Relaxed structures: ZrNiCuSi2

In ZrNiCuSi2, one Zr atom in 5 was replaced by Y or Nb. All runs used one cell of 25 atoms, in which the atoms and the lattice relaxed.

ZrNiCuSi2 (I-4m2), relaxed in HSEsol:
{"group": "I-4m2", "cell": {"a": 3.71, "c": 9.843}, "sites": [["Cu", "2c", 0, 0.5, 0.25], ["Ni", "2d", 0, 0.5, 0.75], ["Si", "4e", 0, 0, 0.3833], ["Zr", "2a", 0, 0, 0]]}

Y substituting for Zr in ZrNiCuSi2 (I-4m2), 1 in 5, relaxed in r2SCAN:
{"group": "I-4", "cell": {"a": 8.444, "c": 9.889}, "sites": [["Cu", "2c", 0, 0.5, 0.25], ["Cu", "8g", 0.1001, 0.2, 0.751], ["Ni", "2d", 0, 0.5, 0.75], ["Ni", "8g", 0.0999, 0.201, 0.2503], ["Si", "4e", 0, 0, 0.3821], ["Si", "8g", 0.1007, 0.6967, 0.117], ["Si", "8g", 0.1009, 0.6966, 0.8822], ["Y", "2a", 0, 0, 0], ["Zr", "8g", 0.101, 0.7014, 0.5]]}

Y substituting for Zr in ZrNiCuSi2 (I-4m2), 1 in 5, relaxed in PBEsol:
{"group": "I-4", "cell": {"a": 8.394, "c": 9.867}, "sites": [["Cu", "2c", 0, 0.5, 0.25], ["Cu", "8g", 0.1001, 0.2, 0.751], ["Ni", "2d", 0, 0.5, 0.75], ["Ni", "8g", 0.0999, 0.2009, 0.2503], ["Si", "4e", 0, 0, 0.3824], ["Si", "8g", 0.1006, 0.6969, 0.1167], ["Si", "8g", 0.1009, 0.6969, 0.8824], ["Y", "2a", 0, 0, 0], ["Zr", "8g", 0.101, 0.7013, 0.5]]}

Y substituting for Zr in ZrNiCuSi2 (I-4m2), 1 in 5, relaxed in r2SCAN+rVV10:
{"group": "I-4", "cell": {"a": 8.422, "c": 9.868}, "sites": [["Cu", "2c", 0, 0.5, 0.25], ["Cu", "8g", 0.1001, 0.2, 0.751], ["Ni", "2d", 0, 0.5, 0.75], ["Ni", "8g", 0.0999, 0.201, 0.2502], ["Si", "4e", 0, 0, 0.3821], ["Si", "8g", 0.1007, 0.6967, 0.1169], ["Si", "8g", 0.1009, 0.6967, 0.8823], ["Y", "2a", 0, 0, 0], ["Zr", "8g", 0.1011, 0.7014, 0.5]]}

Y substituting for Zr in ZrNiCuSi2 (I-4m2), 1 in 5, relaxed in HSEsol:
{"group": "I-4", "cell": {"a": 8.372, "c": 9.831}, "sites": [["Cu", "2c", 0, 0.5, 0.25], ["Cu", "8g", 0.1001, 0.1999, 0.751], ["Ni", "2d", 0, 0.5, 0.75], ["Ni", "8g", 0.0998, 0.2009, 0.2505], ["Si", "4e", 0, 0, 0.3823], ["Si", "8g", 0.1006, 0.6966, 0.1167], ["Si", "8g", 0.1008, 0.6966, 0.8823], ["Y", "2a", 0, 0, 0], ["Zr", "8g", 0.1012, 0.7014, 0.5001]]}

Y substituting for Zr in ZrNiCuSi2 (I-4m2), 1 in 5, relaxed in HSE06:
{"group": "I-4", "cell": {"a": 8.437, "c": 9.907}, "sites": [["Cu", "2c", 0, 0.5, 0.25], ["Cu", "8g", 0.1001, 0.1999, 0.7511], ["Ni", "2d", 0, 0.5, 0.75], ["Ni", "8g", 0.0998, 0.2009, 0.2505], ["Si", "4e", 0, 0, 0.3828], ["Si", "8g", 0.1007, 0.6964, 0.1163], ["Si", "8g", 0.1008, 0.6963, 0.8828], ["Y", "2a", 0, 0, 0], ["Zr", "8g", 0.1012, 0.7015, 0.5]]}

Nb substituting for Zr in ZrNiCuSi2 (I-4m2), 1 in 5, relaxed in r2SCAN:
{"group": "I-4", "cell": {"a": 8.293, "c": 9.952}, "sites": [["Cu", "2c", 0, 0.5, 0.25], ["Cu", "8g", 0.1004, 0.2006, 0.7482], ["Nb", "2a", 0, 0, 0], ["Ni", "2d", 0, 0.5, 0.75], ["Ni", "8g", 0.1004, 0.1996, 0.2502], ["Si", "4e", 0, 0, 0.3848], ["Si", "8g", 0.0986, 0.7031, 0.8846], ["Si", "8g", 0.0992, 0.703, 0.1163], ["Zr", "8g", 0.0995, 0.6993, 0.4997]]}

Nb substituting for Zr in ZrNiCuSi2 (I-4m2), 1 in 5, relaxed in PBEsol:
{"group": "I-4", "cell": {"a": 8.247, "c": 9.941}, "sites": [["Cu", "2c", 0, 0.5, 0.25], ["Cu", "8g", 0.1004, 0.2006, 0.7482], ["Nb", "2a", 0, 0, 0], ["Ni", "2d", 0, 0.5, 0.75], ["Ni", "8g", 0.1004, 0.1996, 0.2502], ["Si", "4e", 0, 0, 0.385], ["Si", "8g", 0.0985, 0.7031, 0.8849], ["Si", "8g", 0.0992, 0.7029, 0.116], ["Zr", "8g", 0.0995, 0.6993, 0.4998]]}

Nb substituting for Zr in ZrNiCuSi2 (I-4m2), 1 in 5, relaxed in r2SCAN+rVV10:
{"group": "I-4", "cell": {"a": 8.271, "c": 9.935}, "sites": [["Cu", "2c", 0, 0.5, 0.25], ["Cu", "8g", 0.1004, 0.2006, 0.7483], ["Nb", "2a", 0, 0, 0], ["Ni", "2d", 0, 0.5, 0.75], ["Ni", "8g", 0.1004, 0.1996, 0.2502], ["Si", "4e", 0, 0, 0.3848], ["Si", "8g", 0.0986, 0.7031, 0.8846], ["Si", "8g", 0.0992, 0.703, 0.1163], ["Zr", "8g", 0.0995, 0.6993, 0.4997]]}

Nb substituting for Zr in ZrNiCuSi2 (I-4m2), 1 in 5, relaxed in HSEsol:
{"group": "I-4", "cell": {"a": 8.227, "c": 9.88}, "sites": [["Cu", "2c", 0, 0.5, 0.25], ["Cu", "8g", 0.1003, 0.2007, 0.7483], ["Nb", "2a", 0, 0, 0], ["Ni", "2d", 0, 0.5, 0.75], ["Ni", "8g", 0.1004, 0.1996, 0.2499], ["Si", "4e", 0, 0, 0.3848], ["Si", "8g", 0.0986, 0.7033, 0.8846], ["Si", "8g", 0.0993, 0.7031, 0.1164], ["Zr", "8g", 0.0994, 0.6994, 0.4996]]}

Nb substituting for Zr in ZrNiCuSi2 (I-4m2), 1 in 5, relaxed in HSE06:
{"group": "I-4", "cell": {"a": 8.287, "c": 9.957}, "sites": [["Cu", "2c", 0, 0.5, 0.25], ["Cu", "8g", 0.1004, 0.2007, 0.7482], ["Nb", "2a", 0, 0, 0], ["Ni", "2d", 0, 0.5, 0.75], ["Ni", "8g", 0.1004, 0.1996, 0.25], ["Si", "4e", 0, 0, 0.3852], ["Si", "8g", 0.0986, 0.7034, 0.885], ["Si", "8g", 0.0992, 0.7033, 0.116], ["Zr", "8g", 0.0994, 0.6993, 0.4997]]}
